Monoclinic CuAlSeS from first principles

CuAlSeS was built from CuAlSe2 (P42/m) by replacing 50% of the Se by S in an ordered pattern.

How was it computed?
r2SCAN: meta-GGA DFT (our DFT code), gave the structure
HSE06: hybrid DFT (VASP), at the r2SCAN geometry
PBEsol: plane-wave DFT (our DFT code), relaxed for itself

Computing times, on virtual CPUs of a shared AMD EPYC server
Method | k-points | One run
r2SCAN (our DFT code) | 5×5×5 | 86 s on 1 CPU
PBEsol (our DFT code) | 5×5×5 | 54 s on 1 CPU
r2SCAN+D4 (our DFT code) | 5×5×5 | 52 s on 1 CPU
HSE06 (VASP) | 3×3×3 | not given
DD-r2SCANH (our DFT code) | 3×3×3 | 98 s on 1 CPU
HSE06+BSE (VASP) | 5×5×5 | not given
One run is the wall time to compute the 8-atom cell from scratch, at fixed geometry with those k-points, plus any analysis of its bands, orbitals and charges, which differs between methods. One run of DD-r2SCANH (our DFT code) leaves out the run for its permittivity. The time of a method with +BSE in its name includes its semilocal bands and screening, but not the run whose gap it borrows.

The formation energy's elemental references include the S8 molecule.

Where are the atoms?
The crystal is monoclinic (Pm). Its primitive cell in extended XYZ format, in Å:
8
Lattice="-5.7713 0.0047 0 0.0047 -5.7506 0 0 0 6.0339" pbc="T T T"
Al -5.765 -0.023 1.508
Al -5.765 -0.023 4.525
Cu -5.739 -2.843 0
Cu -2.983 -0.033 3.017
S -1.283 -1.152 0
S -4.682 -1.348 3.017
Se -4.286 -4.583 0
Se -1.227 -4.346 3.017

What does the calculation predict?
Property | Method and value
Band gap (eV) | r2SCAN gives 2.89, HSE06 gives 3.82, PBEsol gives 2.30
Formation energy (eV/atom) | r2SCAN gives −0.733, PBEsol gives −0.572
Volume per atom (Å³) | r2SCAN gives 25.03, PBEsol gives 23.56
Mean static permittivity | r2SCAN gives 5.7, PBEsol gives 6.8
Bulk modulus (GPa) | PBEsol gives 14

In r2SCAN the gap is indirect. Excitons were added by the Bethe-Salpeter equation (HSE06+BSE, in VASP), on r2SCAN bands moved rigidly to the gap of HSE06. In tests, such excitons' binding energies lay 10 to 90% above those of published calculations. The ions are held still. In a polar crystal their screening weakens the real binding, at times severalfold if it is well under 1 eV. The equation's k-mesh and limited bands can put its refractive index 5% off, or 10% near the absorption edge. HSE06's gap is often 1 to 3 eV too narrow in a wide-gap crystal, and about 1 eV in a thin film, which puts the excitons too low by as much, and an index up to 15% too high. In HSE06+BSE, the lowest direct exciton's binding energy is 0.55 eV, the lowest bright exciton's energy is 3.69 eV and the mean refractive index at 589 nm is 2.36. The binding energy counts from the smallest direct gap, and that exciton is bright.

What has been measured?
A sample of this composition has been made, with a cell that fits I-42d (quoted by Reshak et al., 2014).

What is known of its stability?
At 0 K, r2SCAN finds no imaginary vibration at the zone centre, though the machine-learned potential PET-OMAD-S finds almost no stiffness against one strain.